Relaxed structures from a DFT study of Si on O's site in LiTaO3 (R3c)

They can include metastable forms and reference structures, such as a clean host or a free molecule. Learned potentials proposed many of the starting structures, and made any amorphous part.

A periodic cell (Li38O113SiTa38, charge +2), relaxed in r2SCAN:
190
Lattice="7.706 10.3812 4.6005 12.8434 -1.483 -4.6005 -5.1374 11.8642 -4.6005" pbc="T T T"
O 8.486 8.914 -7.741
O 6.17 10.359 -7.61
O 8.553 11.921 -7.348
Li 5.049 8.824 -6.876
Li 10.387 8.857 -6.947
Ta 7.746 9.904 -6.257
Ta 10.261 5.937 -6.193
Ta 2.577 10.373 -6.18
Si 7.307 12.343 -6.185
Ta 10.289 14.835 -6.157
O 9.259 4.609 -5.229
O 6.785 5.692 -5.193
O 11.901 5.701 -5.213
O 4.47 7.444 -5.215
O 9.602 7.46 -5.24
O 6.686 8.874 -5.164
O 1.574 9.069 -5.209
O 11.813 9.06 -5.229
O 4.229 10.145 -5.223
O -0.932 10.196 -5.196
O 9.303 10.17 -5.218
O 1.934 11.914 -5.224
O 12.205 11.912 -5.203
O 4.137 13.511 -5.213
O 11.963 14.628 -5.227
O 9.642 16.391 -5.233
O 11.846 17.954 -5.221
O 12.214 2.928 -5.147
O 9.406 13.566 -5.08
O 6.72 14.815 -5.06
Li 10.257 3.021 -4.648
Li 2.553 7.406 -4.56
Li 12.826 7.423 -4.565
Li 10.265 11.841 -4.563
Li 0.002 11.865 -4.556
Li 12.812 16.286 -4.56
Li 7.715 7.297 -4.465
Li 7.731 16.397 -4.53
Li 4.959 11.831 -4.429
Ta 10.271 -0.186 -3.953
Ta 15.405 17.687 -3.977
Ta 7.737 4.401 -3.862
Ta 12.845 4.474 -3.876
Ta 0.012 8.895 -3.878
Ta 10.267 8.887 -3.869
Ta 2.547 13.337 -3.892
Ta 12.853 13.342 -3.867
Ta -2.547 13.374 -3.871
Ta 10.267 17.789 -3.875
Ta 5.096 8.856 -3.84
Ta 7.747 13.433 -3.844
Li 12.944 1.652 -3.713
O 6.069 13.069 -2.994
O 16.427 16.436 -2.951
O 8.687 -0.203 -2.894
O 5.773 1.526 -2.902
O 3.561 3.122 -2.911
O 8.783 3.074 -2.945
O 13.87 3.142 -2.927
O 6.074 4.219 -2.904
O 11.197 4.154 -2.921
O 3.208 5.974 -2.91
O 8.352 5.958 -2.912
O 13.471 5.983 -2.911
O 1 7.575 -2.911
O 6.106 7.553 -2.875
O 11.27 7.567 -2.928
O -1.641 8.667 -2.922
O 3.454 8.69 -2.904
O 8.614 8.667 -2.924
O 13.754 8.696 -2.914
O 0.624 10.441 -2.913
O 5.772 10.41 -2.941
O 10.901 10.424 -2.93
O 16.068 10.409 -2.896
O -1.613 12.044 -2.882
O 3.565 12.016 -2.933
O 8.694 12.023 -2.943
O 13.875 12.036 -2.897
O 0.907 13.135 -2.921
O 11.218 13.136 -2.896
O 16.363 13.116 -2.902
O -1.909 14.897 -2.914
O 3.225 14.869 -2.927
O 13.498 14.883 -2.914
O 8.404 14.995 -2.935
O 1.008 16.452 -2.932
O 6.131 16.511 -2.887
O 11.297 16.491 -2.919
O 3.486 17.589 -2.913
O 8.628 17.639 -2.913
O 13.812 17.596 -2.904
O 10.913 19.346 -2.94
O 11.272 1.207 -2.591
Li 7.748 1.474 -2.275
Li 5.135 5.918 -2.258
Li 10.278 5.932 -2.256
Li 15.393 5.925 -2.252
Li 0.009 5.952 -2.271
Li 7.705 10.382 -2.302
Li 12.841 10.399 -2.263
Li 5.166 14.812 -2.306
Li 10.299 14.846 -2.271
Li 7.705 19.301 -2.256
Li 2.547 10.387 -2.249
Li -0.006 14.831 -2.24
Li 15.415 14.801 -2.246
Ta 5.144 2.969 -1.597
Ta 17.995 7.328 -1.646
Ta 2.559 7.407 -1.562
Ta 7.704 7.399 -1.567
Ta 12.836 7.425 -1.564
Ta 15.442 11.839 -1.553
Ta 0.001 11.868 -1.562
Ta 5.133 11.851 -1.574
Ta 10.267 11.865 -1.583
Ta 2.574 16.259 -1.612
Ta 7.717 16.334 -1.572
Ta 12.868 16.307 -1.568
Ta 5.134 20.778 -1.556
Ta 10.291 3.034 -1.485
O 4.144 19.391 -0.682
O 1.653 20.5 -0.678
O 1.899 0.059 -0.577
O 4.088 1.675 -0.581
O 6.77 2.756 -0.611
O 4.482 4.499 -0.63
O 9.578 4.526 -0.609
O 1.54 6.08 -0.626
O 6.703 6.075 -0.62
O 11.814 6.102 -0.624
O 4.206 7.198 -0.617
O 9.344 7.222 -0.602
O 14.483 7.211 -0.625
O 1.911 8.937 -0.606
O 7.052 8.939 -0.613
O 17.334 8.903 -0.631
O 12.189 8.95 -0.609
O 4.125 10.537 -0.624
O 9.265 10.539 -0.629
O 14.418 10.536 -0.601
O 19.568 10.565 -0.582
O 11.913 11.646 -0.617
O 1.642 11.653 -0.606
O 6.782 11.656 -0.63
O 4.502 13.395 -0.65
O 9.623 13.399 -0.628
O 14.791 13.371 -0.599
O 1.584 14.969 -0.617
O 6.71 14.99 -0.638
O 11.843 14.985 -0.617
O 4.217 16.103 -0.617
O 9.357 16.121 -0.602
O 1.896 17.806 -0.643
O 7.071 17.873 -0.618
O 1.558 2.759 -0.549
O 17.095 11.64 -0.548
Li 7.706 13.345 -0.051
Li 2.557 4.463 0.038
Li 7.686 4.456 0.043
Li 5.122 8.886 -0.002
Li 10.268 8.911 0.043
Li 15.37 8.868 0.036
Li 12.852 13.333 0.012
Li 5.169 17.796 0.012
Li 2.576 13.335 0.058
Ta 5.123 5.894 0.707
Ta 2.556 10.371 0.73
Ta 7.699 10.354 0.698
Ta 12.833 10.379 0.728
Ta 10.296 14.839 0.706
Ta 5.127 14.852 0.696
Ta 10.276 5.97 0.755
O 5.8 7.453 1.648
O 3.505 5.746 1.687
O 10.928 7.494 1.685
O 3.568 9.038 1.667
O 8.713 9.074 1.685
O 13.859 9.07 1.684
O 6.059 10.181 1.684
O 11.196 10.184 1.707
O 8.369 11.901 1.668
O 6.127 13.481 1.651
O 8.622 14.637 1.675
O 5.798 16.34 1.687
Li 7.73 7.41 2.28
Li 5.135 11.843 2.286
Li 10.275 11.853 2.334
Ta 7.691 13.34 2.887
Li 7.679 10.289 4.498

A periodic cell (Li38O113SiTa38, charge +4), relaxed in r2SCAN:
190
Lattice="7.706 10.3812 4.6005 12.8434 -1.483 -4.6005 -5.1374 11.8642 -4.6005" pbc="T T T"
O 8.437 8.861 -7.478
O 6.04 10.54 -7.474
O 8.605 11.792 -7.514
Li 5.061 8.847 -6.96
Li 7.679 13.498 -7.044
Li 10.356 8.857 -6.928
Ta 7.705 10.408 -6.618
Ta 10.277 5.948 -6.184
Ta 2.586 10.36 -6.176
Ta 10.248 14.823 -6.188
O 6.779 14.467 -5.269
O 12.191 3.034 -5.211
O 9.287 4.617 -5.212
O 6.792 5.721 -5.243
O 11.929 5.744 -5.218
O 4.557 7.483 -5.248
O 9.633 7.468 -5.206
O 1.578 9.042 -5.215
O 11.783 9.104 -5.233
O -0.895 10.17 -5.214
O 4.247 10.168 -5.224
O 1.931 11.888 -5.215
O 12.189 11.917 -5.241
O 4.124 13.492 -5.242
O 9.248 13.456 -5.236
O 11.894 14.621 -5.214
O 9.599 16.336 -5.205
O 11.819 17.931 -5.219
O 6.864 9.136 -5.119
O 9.205 10.215 -5.131
Li 7.723 7.386 -4.658
Li 10.291 11.857 -4.652
Li 10.275 2.99 -4.611
Li 2.543 7.368 -4.594
Li 12.895 7.419 -4.595
Li 0.027 11.851 -4.609
Li 12.825 16.294 -4.612
Li 7.668 16.35 -4.616
Li 5.049 11.862 -4.549
Si 7.706 10.383 -4.068
Ta 10.191 0.061 -3.962
Ta -2.495 13.373 -3.951
Ta 7.716 4.495 -3.911
Ta 12.835 4.488 -3.886
Ta 5.108 8.825 -3.938
Ta 0.025 8.898 -3.87
Ta 10.348 8.893 -3.919
Ta 2.594 13.322 -3.906
Ta 12.792 13.331 -3.912
Ta 7.715 13.406 -3.923
Ta 15.404 17.733 -3.929
Ta 10.255 17.772 -3.876
O 8.463 9.054 -3.072
O 6.154 10.399 -3.096
O 8.487 11.708 -3.104
O 3.206 5.991 -2.96
O 8.356 6.066 -2.975
O 13.759 8.678 -2.955
O 3.641 11.971 -2.98
O 6.067 13.091 -2.995
O 11.11 13.1 -2.974
O 6.162 16.461 -2.965
O 8.604 -0.209 -2.932
O 5.78 1.533 -2.926
O 10.902 1.526 -2.95
O 3.585 3.136 -2.932
O 8.705 3.144 -2.927
O 13.86 3.16 -2.93
O 11.214 4.237 -2.893
O 6.083 4.26 -2.915
O 13.481 6.01 -2.93
O 1.034 7.576 -2.931
O 6.134 7.568 -2.919
O 11.218 7.588 -2.887
O -1.63 8.678 -2.915
O 3.546 8.732 -2.896
O 0.638 10.429 -2.905
O 10.928 10.422 -2.916
O 16.041 10.435 -2.938
O -1.594 12.039 -2.914
O 13.807 12.031 -2.916
O 0.928 13.13 -2.933
O 16.327 13.126 -2.949
O 3.218 14.842 -2.913
O 8.367 14.802 -2.898
O -1.923 14.885 -2.927
O 13.471 14.862 -2.936
O 16.427 16.45 -2.927
O 1.012 16.471 -2.932
O 11.277 16.471 -2.911
O 3.496 17.567 -2.932
O 8.612 17.562 -2.92
O 13.781 17.593 -2.922
O 10.899 19.312 -2.92
Li 7.678 1.471 -2.282
Li 0.019 5.944 -2.279
Li 5.106 5.93 -2.27
Li 10.268 5.942 -2.252
Li 15.397 5.94 -2.277
Li 12.861 10.349 -2.269
Li 2.591 10.379 -2.26
Li 0.005 14.85 -2.289
Li 5.155 14.839 -2.289
Li 15.428 14.809 -2.302
Li 7.71 19.266 -2.275
Li 10.275 14.812 -2.238
Li 7.714 10.373 -1.76
Ta -0.009 3.002 -1.571
Ta 5.171 3 -1.606
Ta 10.219 2.965 -1.633
Ta 2.578 7.401 -1.577
Ta 7.659 7.397 -1.571
Ta 12.856 7.426 -1.572
Ta 17.952 7.385 -1.569
Ta 10.33 11.83 -1.56
Ta 0.034 11.9 -1.623
Ta 5.156 11.899 -1.581
Ta 15.355 11.879 -1.614
Ta 2.577 16.272 -1.595
Ta 7.678 16.333 -1.567
Ta 12.857 16.258 -1.631
Ta 5.172 20.747 -1.566
O 9.347 7.22 -0.665
O 4.162 10.539 -0.668
O 9.616 13.373 -0.667
O 6.68 14.976 -0.65
O 1.935 0.044 -0.611
O 4.143 1.656 -0.622
O 6.794 2.738 -0.621
O 1.642 2.772 -0.616
O 4.51 4.502 -0.621
O 9.646 4.481 -0.628
O 1.57 6.098 -0.621
O 6.73 6.105 -0.611
O 11.835 6.104 -0.635
O 4.235 7.187 -0.635
O 14.489 7.201 -0.615
O 7.075 8.946 -0.592
O 17.326 8.93 -0.606
O 1.946 8.951 -0.643
O 12.209 8.971 -0.636
O 9.269 10.551 -0.593
O 14.394 10.552 -0.625
O 19.529 10.556 -0.622
O 6.788 11.645 -0.6
O 1.644 11.661 -0.633
O 11.91 11.677 -0.606
O 17.036 11.668 -0.639
O 4.511 13.368 -0.643
O 14.779 13.415 -0.628
O 1.538 14.988 -0.623
O 11.838 14.988 -0.638
O 4.215 16.087 -0.626
O 9.338 16.083 -0.643
O 1.934 17.823 -0.623
O 7.05 17.84 -0.61
O 4.147 19.435 -0.609
O 1.637 20.541 -0.609
Li 2.557 4.46 0.021
Li 5.131 8.884 0.022
Li 10.287 8.895 0.027
Li 15.402 8.882 0.03
Li 2.571 13.354 0.034
Li 7.701 13.358 0.026
Li 5.134 17.794 0.036
Li 7.71 4.438 0.055
Li 12.856 13.354 0.052
Ta 5.113 5.928 0.743
Ta 10.271 5.937 0.705
Ta 2.576 10.381 0.705
Ta 12.861 10.354 0.749
Ta 10.269 14.823 0.704
Ta 5.153 14.851 0.734
Ta 7.707 10.378 0.794
O 3.488 5.729 1.706
O 5.778 7.463 1.679
O 10.909 7.465 1.672
O 13.845 9.041 1.694
O 3.588 9.066 1.667
O 8.688 9.06 1.745
O 6.077 10.191 1.749
O 11.196 10.166 1.679
O 8.359 11.885 1.746
O 6.148 13.506 1.667
O 8.624 14.608 1.666
O 5.798 16.354 1.691
Li 7.707 7.385 2.295
Li 5.12 11.879 2.277
Li 10.294 11.873 2.282
Li 7.699 10.384 3.868

A periodic cell (Li38O113SiTa38, charge -1, atomic moments summing to 0.7 μB), relaxed in r2SCAN:
190
Lattice="7.706 10.3812 4.6005 12.8434 -1.483 -4.6005 -5.1374 11.8642 -4.6005" pbc="T T T"
O 6.134 10.382 -7.709
O 8.667 11.531 -7.668
O 8.403 8.891 -7.575
Li 5.134 8.865 -6.862
Li 10.306 8.878 -6.869
Ta 10.267 5.937 -6.182
Ta 7.748 10.294 -6.238
Ta 2.538 10.396 -6.193
Ta 10.271 14.812 -6.158
Si 6.56 12.351 -5.899
O 12.213 2.948 -5.16
O 9.272 4.604 -5.215
O 6.796 5.707 -5.21
O 11.911 5.695 -5.202
O 4.49 7.445 -5.22
O 9.625 7.456 -5.223
O 6.683 9.026 -5.222
O 11.849 9.04 -5.214
O 1.56 9.063 -5.229
O 4.158 10.138 -5.202
O -0.916 10.182 -5.217
O 9.388 10.181 -5.195
O 1.919 11.923 -5.215
O 12.201 11.893 -5.203
O 4.027 13.57 -5.204
O 11.968 14.615 -5.245
O 9.681 16.405 -5.25
O 11.871 17.962 -5.218
O 9.365 13.609 -5.074
O 6.833 15.07 -4.986
Li 2.578 7.434 -4.562
Li 7.703 7.394 -4.572
Li 12.836 7.413 -4.556
Li -5.093 11.838 -4.584
Li 0.014 11.836 -4.552
Li 12.837 16.292 -4.551
Li 10.263 2.998 -4.545
Li 10.206 11.883 -4.55
Li 7.838 16.521 -4.501
Li 4.825 11.79 -4.332
Ta 10.222 -0.195 -4.012
Ta 7.597 13.397 -4.003
Ta 12.857 4.451 -3.879
Ta 0.002 8.868 -3.894
Ta 5.151 8.893 -3.895
Ta 10.266 8.924 -3.887
Ta -2.506 13.312 -3.902
Ta 12.842 13.338 -3.885
Ta 2.532 13.379 -3.866
Ta 10.297 17.803 -3.876
Ta 15.419 17.761 -3.899
Ta 7.761 4.402 -3.839
Li 12.994 1.44 -3.424
O 8.652 -0.204 -2.917
O 5.803 1.544 -2.926
O 3.561 3.122 -2.921
O 8.796 3.117 -2.908
O 13.885 3.112 -2.941
O 11.224 4.132 -2.899
O 6.079 4.238 -2.911
O 3.231 5.966 -2.901
O 8.371 5.966 -2.909
O 13.482 5.967 -2.912
O 1.008 7.569 -2.91
O 6.14 7.572 -2.919
O 11.282 7.568 -2.935
O -1.643 8.681 -2.91
O 3.488 8.672 -2.923
O 8.622 8.69 -2.925
O 13.773 8.693 -2.923
O 0.651 10.427 -2.923
O 5.737 10.447 -2.927
O 10.926 10.426 -2.907
O 16.068 10.423 -2.908
O -1.553 11.984 -2.923
O 3.526 12.044 -2.889
O 13.873 12.031 -2.918
O 8.704 12.078 -2.92
O 11.221 13.146 -2.901
O 0.88 13.159 -2.912
O 16.343 13.158 -2.885
O -1.922 14.86 -2.91
O 3.22 14.888 -2.904
O 8.362 14.947 -2.866
O 13.496 14.871 -2.916
O 16.42 16.439 -2.927
O 1.005 16.463 -2.925
O 11.291 16.478 -2.924
O 3.477 17.599 -2.918
O 8.642 17.619 -2.928
O 13.779 17.577 -2.918
O 10.931 19.349 -2.939
O 6.032 13.181 -2.816
O 6.104 16.543 -2.822
O 11.089 1.3 -2.741
Li 7.691 10.426 -2.35
Li 5.156 5.936 -2.275
Li 10.292 5.9 -2.258
Li 0.02 5.955 -2.266
Li 2.577 10.377 -2.258
Li 12.839 10.404 -2.265
Li 10.26 14.83 -2.305
Li 7.71 19.271 -2.263
Li 7.782 1.507 -2.244
Li 15.398 5.914 -2.244
Li -0.017 14.836 -2.241
Li 15.405 14.825 -2.227
Li 5.14 14.859 -2.225
Ta 0.012 2.962 -1.653
Ta 18.022 7.332 -1.653
Ta 5.14 2.966 -1.61
Ta 2.582 7.421 -1.582
Ta 7.713 7.41 -1.586
Ta 12.831 7.437 -1.593
Ta 0.011 11.843 -1.574
Ta 5.146 11.911 -1.56
Ta 10.209 11.882 -1.624
Ta 15.431 11.864 -1.568
Ta 2.564 16.303 -1.58
Ta 7.739 16.268 -1.597
Ta 12.872 16.302 -1.568
Ta 5.154 20.744 -1.588
Ta 10.412 2.953 -1.427
O 1.955 0.053 -0.688
O 4.141 1.621 -0.658
O 17.278 8.913 -0.706
O 1.666 20.528 -0.663
O 1.601 2.767 -0.569
O 6.735 2.793 -0.58
O 4.472 4.498 -0.632
O 9.621 4.49 -0.59
O 1.558 6.088 -0.627
O 6.704 6.079 -0.641
O 11.819 6.129 -0.616
O 4.227 7.211 -0.623
O 9.343 7.219 -0.609
O 14.484 7.202 -0.632
O 1.919 8.939 -0.617
O 7.049 8.938 -0.619
O 12.202 8.962 -0.633
O 4.125 10.543 -0.614
O 9.261 10.535 -0.628
O 14.415 10.54 -0.628
O 19.556 10.567 -0.61
O 1.652 11.655 -0.61
O 6.776 11.655 -0.603
O 11.906 11.661 -0.623
O 17.084 11.666 -0.59
O 4.457 13.396 -0.566
O 9.625 13.404 -0.607
O 14.784 13.383 -0.592
O 1.584 14.976 -0.614
O 6.699 15.005 -0.588
O 11.849 14.983 -0.615
O 4.212 16.109 -0.607
O 9.373 16.139 -0.582
O 1.906 17.83 -0.63
O 7.085 17.865 -0.61
O 4.146 19.411 -0.642
Li 2.565 4.455 0.05
Li 7.715 4.46 0.029
Li 5.128 8.903 -0.019
Li 10.287 8.898 0.028
Li 15.328 8.864 0.02
Li 7.701 13.349 -0.029
Li 12.844 13.343 0.004
Li 5.176 17.791 0.005
Li 2.554 13.341 0.062
Ta 5.122 5.891 0.696
Ta 10.274 5.931 0.735
Ta 2.588 10.373 0.717
Ta 7.717 10.354 0.7
Ta 12.822 10.419 0.692
Ta 5.131 14.85 0.728
Ta 10.287 14.844 0.707
O 3.508 5.738 1.671
O 5.81 7.448 1.651
O 10.936 7.481 1.659
O 3.58 9.024 1.654
O 8.708 9.043 1.669
O 13.848 9.074 1.659
O 6.063 10.178 1.676
O 11.197 10.167 1.66
O 8.366 11.899 1.672
O 6.134 13.497 1.67
O 8.625 14.64 1.681
O 5.801 16.355 1.701
Li 5.141 11.857 2.248
Li 7.731 7.402 2.325
Li 10.289 11.825 2.316

A periodic cell (Li38O113SiTa38, charge +1, atomic moments summing to 0.6 μB), relaxed in r2SCAN:
190
Lattice="7.706 10.3812 4.6005 12.8434 -1.483 -4.6005 -5.1374 11.8642 -4.6005" pbc="T T T"
O 8.456 8.888 -7.704
O 6.136 10.359 -7.671
O 8.65 11.55 -7.631
Li 5.103 8.853 -6.866
Li 10.386 8.853 -6.933
Ta 7.831 10.092 -6.301
Ta 10.265 5.947 -6.189
Ta 2.566 10.387 -6.19
Ta 10.235 14.8 -6.148
Si 6.693 12.256 -5.824
O 12.201 2.955 -5.157
O 9.26 4.622 -5.227
O 6.789 5.71 -5.206
O 11.904 5.709 -5.21
O 4.503 7.465 -5.222
O 9.614 7.48 -5.243
O 6.721 9.014 -5.209
O 1.569 9.069 -5.22
O 11.84 9.054 -5.218
O 4.197 10.149 -5.212
O -0.916 10.188 -5.212
O 9.368 10.202 -5.21
O 1.94 11.925 -5.214
O 12.194 11.901 -5.201
O 4.108 13.551 -5.201
O 11.922 14.608 -5.227
O 9.641 16.385 -5.229
O 11.846 17.958 -5.218
O 9.297 13.564 -5.093
O 6.712 14.842 -5.067
Li 10.247 3.031 -4.639
Li 2.577 7.426 -4.563
Li 12.838 7.418 -4.56
Li 0.009 11.854 -4.561
Li 10.233 11.885 -4.566
Li 12.794 16.28 -4.568
Li 7.707 7.369 -4.508
Li 7.737 16.392 -4.521
Li 4.816 11.795 -4.321
Ta 10.255 -0.196 -3.973
Ta 15.396 17.704 -3.959
Ta 7.729 4.426 -3.864
Ta 12.845 4.46 -3.883
Ta 0.019 8.906 -3.879
Ta 5.139 8.896 -3.871
Ta 10.274 8.901 -3.87
Ta -2.524 13.318 -3.889
Ta 12.835 13.341 -3.871
Ta 2.53 13.372 -3.879
Ta 10.264 17.797 -3.872
Ta 7.678 13.428 -3.78
Li 12.968 1.457 -3.469
O 8.664 -0.201 -2.904
O 5.792 1.539 -2.925
O 3.562 3.124 -2.927
O 8.771 3.094 -2.945
O 13.859 3.121 -2.937
O 6.07 4.241 -2.915
O 11.189 4.168 -2.925
O 3.217 5.976 -2.913
O 8.358 5.973 -2.912
O 13.473 5.973 -2.91
O 1.011 7.577 -2.918
O 6.141 7.581 -2.911
O 11.275 7.569 -2.929
O -1.633 8.679 -2.918
O 3.495 8.686 -2.913
O 8.625 8.686 -2.927
O 13.758 8.688 -2.919
O 0.659 10.438 -2.913
O 10.905 10.431 -2.912
O 16.061 10.42 -2.895
O 5.751 10.467 -2.939
O -1.543 11.996 -2.925
O 8.653 12.02 -2.927
O 13.863 12.04 -2.904
O 3.543 12.056 -2.893
O 11.186 13.14 -2.911
O 16.348 13.145 -2.881
O 0.9 13.163 -2.91
O -1.946 14.86 -2.895
O 3.22 14.893 -2.916
O 13.483 14.879 -2.917
O 8.375 15.02 -2.927
O 16.424 16.442 -2.948
O 1.002 16.462 -2.934
O 6.114 16.527 -2.871
O 11.285 16.491 -2.915
O 3.481 17.606 -2.908
O 8.625 17.648 -2.908
O 13.792 17.585 -2.915
O 10.918 19.346 -2.935
O 6.05 13.194 -2.799
O 11.187 1.23 -2.567
Li 7.756 1.484 -2.274
Li 5.145 5.94 -2.267
Li 0.012 5.964 -2.274
Li 10.279 5.955 -2.264
Li 7.686 10.378 -2.277
Li 12.847 10.395 -2.266
Li 10.279 14.855 -2.274
Li 7.715 19.302 -2.252
Li 15.394 5.909 -2.245
Li 2.575 10.388 -2.246
Li -0.035 14.845 -2.235
Li 15.406 14.816 -2.24
Li 5.134 14.868 -2.239
Ta 0.013 2.975 -1.655
Ta 5.137 2.964 -1.604
Ta 18 7.331 -1.641
Ta 2.566 7.42 -1.575
Ta 7.707 7.411 -1.568
Ta 12.836 7.421 -1.572
Ta 0.008 11.863 -1.561
Ta 10.263 11.874 -1.579
Ta 15.439 11.858 -1.551
Ta 2.567 16.277 -1.597
Ta 7.711 16.34 -1.56
Ta 12.862 16.314 -1.574
Ta 5.148 20.751 -1.579
Ta 10.274 3.065 -1.485
Ta 5.126 11.886 -1.53
O 1.952 0.057 -0.676
O 17.303 8.92 -0.668
O 4.144 19.395 -0.674
O 1.655 20.518 -0.675
O 4.136 1.637 -0.646
O 1.593 2.773 -0.557
O 6.764 2.78 -0.608
O 4.475 4.494 -0.628
O 9.556 4.556 -0.61
O 1.546 6.09 -0.628
O 6.696 6.091 -0.628
O 11.811 6.101 -0.628
O 4.211 7.201 -0.621
O 9.348 7.241 -0.605
O 14.483 7.209 -0.625
O 1.919 8.944 -0.615
O 7.05 8.953 -0.622
O 12.2 8.957 -0.629
O 4.123 10.534 -0.609
O 14.413 10.539 -0.617
O 9.259 10.552 -0.621
O 19.561 10.592 -0.565
O 1.65 11.659 -0.602
O 6.77 11.661 -0.592
O 11.907 11.666 -0.619
O 17.084 11.662 -0.558
O 4.46 13.394 -0.569
O 9.61 13.41 -0.629
O 14.779 13.386 -0.6
O 1.565 14.984 -0.613
O 6.698 15.013 -0.608
O 11.838 14.994 -0.62
O 4.206 16.104 -0.609
O 9.356 16.134 -0.597
O 1.882 17.819 -0.646
O 7.061 17.882 -0.611
Li 5.124 8.887 -0.002
Li 10.281 8.923 0.032
Li 15.354 8.87 0.023
Li 12.85 13.35 0.015
Li 7.695 13.356 -0.01
Li 5.163 17.799 0.021
Li 2.613 22.212 -0.025
Li 2.556 4.456 0.053
Li 7.669 4.481 0.052
Li 2.551 13.348 0.078
Ta 5.1 5.892 0.707
Ta 2.566 10.376 0.734
Ta 7.704 10.36 0.718
Ta 12.84 10.39 0.716
Ta 10.29 14.845 0.709
Ta 5.13 14.851 0.731
Ta 10.27 5.971 0.752
O 3.491 5.724 1.685
O 5.788 7.453 1.651
O 10.954 7.492 1.663
O 3.566 9.035 1.669
O 8.714 9.051 1.669
O 13.853 9.073 1.676
O 6.058 10.181 1.689
O 11.199 10.17 1.662
O 8.36 11.902 1.689
O 6.135 13.499 1.673
O 8.624 14.642 1.681
O 5.796 16.359 1.698
Li 7.719 7.413 2.291
Li 10.29 11.827 2.322
Li 5.136 11.857 2.269
